Relaxed structures: FeO

Shear strain was applied to FeO between [110] and [001]. The strain is the decrease of the right angle between them, in hundredths of a radian. Only the atoms relaxed in the strained cells.

FeO (Fm-3m), +1.12% shear strain between [110] and [001], spin-polarized, relaxed in PBE (Quantum ESPRESSO):
{"group": "C2/m", "cell": {"a": 5.252, "b": 3.048, "c": 3.048, "beta": 124.84}, "sites": [["Fe", "2a", 0, 0, 0], ["O", "2d", 0, 0.5, 0.5]]}

FeO (Fm-3m), +2.25% shear strain between [110] and [001], spin-polarized, relaxed in PBE (Quantum ESPRESSO):
{"group": "C2/m", "cell": {"a": 5.224, "b": 3.048, "c": 3.048, "beta": 124.4}, "sites": [["Fe", "2a", 0, 0, 0], ["O", "2d", 0, 0.5, 0.5]]}

FeO (Fm-3m), +3.38% shear strain between [110] and [001], spin-polarized, relaxed in PBE (Quantum ESPRESSO):
{"group": "C2/m", "cell": {"a": 5.196, "b": 3.048, "c": 3.049, "beta": 123.97}, "sites": [["Fe", "2a", 0, 0, 0], ["O", "2d", 0, 0.5, 0.5]]}
